Relaxed structures: MgMnIn4S8

In MgMnIn4S8, one In atom in 8 (4-fold site) was replaced by Ga, Sn or Hg. All runs used one cell of 28 atoms, in which the atoms and the lattice relaxed.

MgMnIn4S8 (R3m), spin-polarized, not the ground state, relaxed in HISS:
{"group": "R3m", "cell": {"a": 7.608, "c": 18.457}, "sites": [["In", "3a", 0, 0, 0.2397], ["In", "9b", 0.1711, 0.3422, 0.4519], ["Mg", "3a", 0, 0, 0.9996], ["Mn", "3a", 0, 0, 0.624], ["S", "3a", 0, 0, 0.3761], ["S", "3a", 0, 0, 0.8649], ["S", "9b", 0.0199, 0.51, 0.3729], ["S", "9b", 0.1794, 0.3589, 0.2007]]}

MgMnIn4S8 (R3m), spin-polarized, not the ground state, relaxed in HSE06:
{"group": "R3m", "cell": {"a": 7.645, "c": 18.538}, "sites": [["In", "3a", 0, 0, 0.2393], ["In", "9b", 0.1711, 0.3422, 0.4519], ["Mg", "3a", 0, 0, 0.9997], ["Mn", "3a", 0, 0, 0.6243], ["S", "3a", 0, 0, 0.3761], ["S", "3a", 0, 0, 0.8652], ["S", "9b", 0.0202, 0.5101, 0.3723], ["S", "9b", 0.1803, 0.3606, 0.2013]]}

Ga substituting for In (4-fold site) in MgMnIn4S8 (R3m), 1 in 8, spin-polarized, not the ground state, relaxed in PBEsol:
28
Lattice="-3.7839 -6.5539 0 3.7839 -6.5539 0 0 4.3693 12.1618" pbc="T T T"
Mn 0 -8.739 0.77
In 0 -4.369 1.727
S 0 -6.776 2.38
S -2.084 -3.166 2.38
S 2.084 -3.166 2.38
S 0 0 2.464
In 0 -10.971 3.946
In -1.933 -7.622 3.946
In 1.933 -7.622 3.946
S 0 -8.739 5.417
S -2.028 -5.54 5.432
S 2.028 -5.54 5.432
S 0 -2.027 5.432
Mg 0 -4.369 6.065
Mn 0 0 6.899
Ga 0 -8.739 7.78
S -1.81 -1.045 8.412
S 1.81 -1.045 8.412
S 0 2.09 8.412
S 0 -4.369 8.517
In -1.846 -5.435 9.962
In 1.846 -5.435 9.962
In 0 -2.238 9.962
S 0 0 11.334
S 0 -6.394 11.488
S -1.754 -3.357 11.488
S 1.754 -3.357 11.488
Mg 0 -8.739 12.154

Ga substituting for In (4-fold site) in MgMnIn4S8 (R3m), 1 in 8, spin-polarized, not the ground state, relaxed in HISS:
28
Lattice="-3.7821 -6.5507 0 3.7821 -6.5507 0 0 4.3671 12.2156" pbc="T T T"
Mg 0 0 0
Mn 0 -8.734 0.777
In 0 -4.367 1.714
S 0 -6.724 2.442
S -2.041 -3.189 2.442
S 2.041 -3.189 2.442
S 0 0 2.48
In 0 -10.972 3.964
In -1.938 -7.615 3.964
In 1.938 -7.615 3.964
S -2.004 -5.524 5.404
S 2.004 -5.524 5.404
S 0 -2.053 5.404
S 0 -8.734 5.452
Mg 0 -4.367 6.108
Mn 0 0 6.917
Ga 0 -8.734 7.809
S -1.848 -1.067 8.493
S 1.848 -1.067 8.493
S 0 2.133 8.493
S 0 -4.367 8.563
In -1.836 -5.427 10.008
In 1.836 -5.427 10.008
In 0 -2.247 10.008
S 0 0 11.383
S 0 -6.417 11.488
S -1.776 -3.342 11.488
S 1.776 -3.342 11.488

Ga substituting for In (4-fold site) in MgMnIn4S8 (R3m), 1 in 8, spin-polarized, not the ground state, relaxed in HSE06:
28
Lattice="-3.801 -6.5835 0 3.801 -6.5835 0 0 4.389 12.2729" pbc="T T T"
Mn 0 -8.778 0.774
In 0 -4.389 1.73
S 0 -6.769 2.443
S -2.061 -3.199 2.443
S 2.061 -3.199 2.443
S 0 0 2.487
In 0 -11.028 3.983
In -1.948 -7.653 3.983
In 1.948 -7.653 3.983
S -2.016 -5.553 5.44
S 2.016 -5.553 5.44
S 0 -2.061 5.44
S 0 -8.778 5.474
Mg 0 -4.389 6.135
Mn 0 0 6.947
Ga 0 -8.778 7.847
S -1.846 -1.066 8.524
S 1.846 -1.066 8.524
S 0 2.132 8.524
S 0 -4.389 8.599
In -1.846 -5.455 10.057
In 1.846 -5.455 10.057
In 0 -2.257 10.057
S 0 0 11.438
S 0 -6.448 11.553
S -1.783 -3.36 11.553
S 1.783 -3.36 11.553
Mg 0 4.389 12.271

Sn substituting for In (4-fold site) in MgMnIn4S8 (R3m), 1 in 8, spin-polarized, not the ground state, relaxed in PBEsol:
28
Lattice="-3.8402 -6.6514 0 3.8402 -6.6514 0 0 4.4342 12.053" pbc="T T T"
Mn 0 -8.868 0.749
In 0 -4.434 1.751
S 0 -6.872 2.355
S -2.111 -3.216 2.355
S 2.111 -3.216 2.355
S 0 0 2.452
In 0 -11.121 3.903
In -1.951 -7.742 3.903
In 1.951 -7.742 3.903
S 0 -8.868 5.345
S -2.069 -5.629 5.38
S 2.069 -5.629 5.38
S 0 -2.045 5.38
Mg 0 -4.434 6.008
Mn 0 0 6.807
Sn 0 -8.868 7.988
S -1.608 -0.928 8.271
S 1.608 -0.928 8.271
S 0 1.856 8.271
S 0 -4.434 8.455
In -1.892 -5.527 9.88
In 1.892 -5.527 9.88
In 0 -2.249 9.88
S 0 -6.502 11.35
S -1.791 -3.4 11.35
S 1.791 -3.4 11.35
S 0 0 11.294
Mg 0 -8.868 12.038

Sn substituting for In (4-fold site) in MgMnIn4S8 (R3m), 1 in 8, spin-polarized, not the ground state, relaxed in HISS:
28
Lattice="-3.8172 -6.6115 0 3.8172 -6.6115 0 0 4.4077 12.3738" pbc="T T T"
Mg 0 0 0.014
Mn 0 -8.815 0.802
In 0 -4.408 1.741
S 0 -6.776 2.457
S -2.051 -3.223 2.457
S 2.051 -3.223 2.457
S 0 0 2.503
In 0 -11.08 3.966
In -1.961 -7.683 3.966
In 1.961 -7.683 3.966
S 0 -8.815 5.326
S -2.025 -5.577 5.441
S 2.025 -5.577 5.441
S 0 -2.07 5.441
Mg 0 -4.408 6.202
Mn 0 0 6.969
Sn 0 -8.815 7.924
S 0 -4.408 8.712
S -1.709 -0.987 8.663
S 1.709 -0.987 8.663
S 0 1.974 8.663
In -1.863 -5.483 10.196
In 1.863 -5.483 10.196
In 0 -2.257 10.196
S 0 -6.481 11.639
S -1.796 -3.371 11.639
S 1.796 -3.371 11.639
S 0 0 11.608

Sn substituting for In (4-fold site) in MgMnIn4S8 (R3m), 1 in 8, spin-polarized, not the ground state, relaxed in HSE06:
28
Lattice="-3.8376 -6.6469 0 3.8376 -6.6469 0 0 4.4313 12.4124" pbc="T T T"
Mg 0 0 0.01
Mn 0 -8.863 0.799
In 0 -4.431 1.754
S 0 -6.825 2.456
S -2.073 -3.234 2.456
S 2.073 -3.234 2.456
S 0 0 2.506
In 0 -11.14 3.982
In -1.972 -7.724 3.982
In 1.972 -7.724 3.982
S 0 -8.863 5.355
S -2.037 -5.608 5.471
S 2.037 -5.608 5.471
S 0 -2.079 5.471
Mg 0 -4.431 6.216
Mn 0 0 6.988
Sn 0 -8.863 7.96
S 0 -4.431 8.732
S -1.705 -0.984 8.674
S 1.705 -0.984 8.674
S 0 1.968 8.674
In -1.873 -5.513 10.226
In 1.873 -5.513 10.226
In 0 -2.269 10.226
S 0 0 11.642
S 0 -6.514 11.686
S -1.804 -3.39 11.686
S 1.804 -3.39 11.686

Hg substituting for In (4-fold site) in MgMnIn4S8 (R3m), 1 in 8, spin-polarized, not the ground state, relaxed in PBEsol:
28
Lattice="-3.797 -6.5765 0 3.797 -6.5765 0 0 4.3844 12.2142" pbc="T T T"
Mg 0 0 0.007
Mn 0 -8.769 0.763
In 0 -4.384 1.699
S 0 -6.779 2.36
S -2.074 -3.187 2.36
S 2.074 -3.187 2.36
S 0 0 2.499
In 0 -10.993 3.946
In -1.926 -7.657 3.946
In 1.926 -7.657 3.946
S 0 -8.769 5.257
S -2.064 -5.576 5.494
S 2.064 -5.576 5.494
S 0 -2.002 5.494
Mg 0 -4.384 6.15
Mn 0 0 6.953
Hg 0 -8.769 7.865
S -1.672 -0.966 8.447
S 1.672 -0.966 8.447
S 0 1.931 8.447
S 0 -4.384 8.587
In -1.871 -5.465 10.011
In 1.871 -5.465 10.011
In 0 -2.224 10.011
S 0 0 11.426
S 0 -6.415 11.533
S -1.759 -3.369 11.533
S 1.759 -3.369 11.533

Hg substituting for In (4-fold site) in MgMnIn4S8 (R3m), 1 in 8, spin-polarized, not the ground state, relaxed in HISS:
28
Lattice="-3.8004 -6.5824 0 3.8004 -6.5824 0 0 4.3883 12.2977" pbc="T T T"
Mg 0 0 0.013
Mn 0 -8.777 0.776
In 0 -4.388 1.699
S 0 -6.734 2.438
S -2.032 -3.215 2.438
S 2.032 -3.215 2.438
S 0 0 2.522
In 0 -11.007 3.965
In -1.932 -7.661 3.965
In 1.932 -7.661 3.965
S 0 -8.777 5.266
S -2.046 -5.57 5.486
S 2.046 -5.57 5.486
S 0 -2.026 5.486
Mg 0 -4.388 6.218
Mn 0 0 7
Hg 0 -8.777 7.857
S -1.695 -0.978 8.554
S 1.695 -0.978 8.554
S 0 1.957 8.554
S 0 -4.388 8.659
In -1.867 -5.466 10.094
In 1.867 -5.466 10.094
In 0 -2.233 10.094
S 0 0 11.517
S 0 -6.457 11.551
S -1.791 -3.354 11.551
S 1.791 -3.354 11.551

Hg substituting for In (4-fold site) in MgMnIn4S8 (R3m), 1 in 8, spin-polarized, not the ground state, relaxed in HSE06:
28
Lattice="-3.8189 -6.6146 0 3.8189 -6.6146 0 0 4.4097 12.3443" pbc="T T T"
Mg 0 0 0.01
Mn 0 -8.819 0.772
In 0 -4.41 1.707
S 0 -6.778 2.436
S -2.051 -3.226 2.436
S 2.051 -3.226 2.436
S 0 0 2.528
In 0 -11.061 3.982
In -1.941 -7.699 3.982
In 1.941 -7.699 3.982
S 0 -8.819 5.289
S -2.058 -5.598 5.519
S 2.058 -5.598 5.519
S 0 -2.033 5.519
Mg 0 -4.41 6.241
Mn 0 0 7.026
Hg 0 -8.819 7.901
S -1.696 -0.979 8.576
S 1.696 -0.979 8.576
S 0 1.959 8.576
S 0 -4.41 8.687
In -1.877 -5.493 10.129
In 1.877 -5.493 10.129
In 0 -2.242 10.129
S 0 -6.485 11.606
S -1.797 -3.372 11.606
S 1.797 -3.372 11.606
S 0 0 11.557
